Relaxed structures: SnGe3Si12

Biaxial strain was applied to SnGe3Si12 in the (100) plane. Positive strain is tensile. Indices refer to the conventional cell of the ordered crystal (Cm). The atoms and the rest of the lattice relaxed, so that the only stress is the imposed one.

SnGe3Si12 (Cm), +0.8% biaxial strain in the (100) plane, relaxed in PBEsol:
{"group": "Cm", "cell": {"a": 17.036, "b": 3.952, "c": 13.099, "beta": 128.75}, "sites": [["Ge", "2a", 0.0595, 0.5, 0.1815], ["Ge", "2a", 0.0875, 0, 0.5316], ["Ge", "2a", 0.187, 0.5, 0.5677], ["Si", "2a", 0.0641, 0, 0.6956], ["Si", "2a", 0.0972, 0.5, 0.0313], ["Si", "2a", 0.1869, 0, 0.0563], ["Si", "2a", 0.2086, 0.5, 0.404], ["Si", "2a", 0.221, 0, 0.9057], ["Si", "2a", 0.3118, 0.5, 0.9363], ["Si", "2a", 0.3446, 0, 0.2675], ["Si", "2a", 0.3472, 0.5, 0.7871], ["Si", "2a", 0.4364, 0.5, 0.3038], ["Si", "2a", 0.4393, 0, 0.8191], ["Si", "2a", 0.4662, 0.5, 0.1502], ["Si", "2a", 0.4781, 0, 0.6747], ["Sn", "2a", 0.3147, 0, 0.4376]]}

SnGe3Si12 (Cm), +1.6% biaxial strain in the (100) plane, relaxed in PBEsol:
{"group": "Cm", "cell": {"a": 17.007, "b": 3.983, "c": 13.203, "beta": 128.99}, "sites": [["Ge", "2a", 0.0594, 0.5, 0.1814], ["Ge", "2a", 0.0876, 0, 0.5318], ["Ge", "2a", 0.1869, 0.5, 0.5674], ["Si", "2a", 0.0639, 0, 0.6953], ["Si", "2a", 0.0973, 0.5, 0.0315], ["Si", "2a", 0.1869, 0, 0.056], ["Si", "2a", 0.2088, 0.5, 0.4043], ["Si", "2a", 0.2211, 0, 0.906], ["Si", "2a", 0.3117, 0.5, 0.9361], ["Si", "2a", 0.3448, 0, 0.2678], ["Si", "2a", 0.3473, 0.5, 0.7874], ["Si", "2a", 0.4363, 0.5, 0.3036], ["Si", "2a", 0.4392, 0, 0.8188], ["Si", "2a", 0.4663, 0.5, 0.1505], ["Si", "2a", 0.4782, 0, 0.6748], ["Sn", "2a", 0.3145, 0, 0.4372]]}

SnGe3Si12 (Cm), +2.4% biaxial strain in the (100) plane, relaxed in PBEsol:
{"group": "Cm", "cell": {"a": 16.979, "b": 4.015, "c": 13.307, "beta": 129.22}, "sites": [["Ge", "2a", 0.0594, 0.5, 0.1813], ["Ge", "2a", 0.0876, 0, 0.5321], ["Ge", "2a", 0.1867, 0.5, 0.5671], ["Si", "2a", 0.0637, 0, 0.6951], ["Si", "2a", 0.0974, 0.5, 0.0317], ["Si", "2a", 0.1868, 0, 0.0558], ["Si", "2a", 0.209, 0.5, 0.4046], ["Si", "2a", 0.2212, 0, 0.9062], ["Si", "2a", 0.3116, 0.5, 0.9359], ["Si", "2a", 0.3449, 0, 0.2681], ["Si", "2a", 0.3474, 0.5, 0.7877], ["Si", "2a", 0.4363, 0.5, 0.3035], ["Si", "2a", 0.4391, 0, 0.8185], ["Si", "2a", 0.4664, 0.5, 0.1507], ["Si", "2a", 0.4782, 0, 0.6749], ["Sn", "2a", 0.3143, 0, 0.4368]]}

SnGe3Si12 (Cm), +2.4% biaxial strain in the (100) plane, other dimensions held, relaxed in PBEsol:
16
Lattice="0.0001 -4.0145 -0.0004 5.4364 -2.0067 6.6775 -7.8701 2.0082 6.6821" pbc="T T T"
Si 0.639 -2.007 1.299
Si 1.285 -4.014 2.497
Si -3.107 -2.007 2.792
Sn -2.4 0 4.197
Si 0.182 -4.014 4.605
Si 0.703 -2.007 5.825
Si -6.116 0.001 5.871
Si 3.065 -2.007 6.226
Si -3.778 0.001 6.389
Ge 3.667 -4.014 7.469
Si -3.122 -2.006 7.535
Ge -0.686 -2.006 7.854
Ge -0.078 -4.014 9.176
Si -4.217 -2.006 9.634
Si -3.631 0.001 10.844
Si -1.266 -4.013 11.321
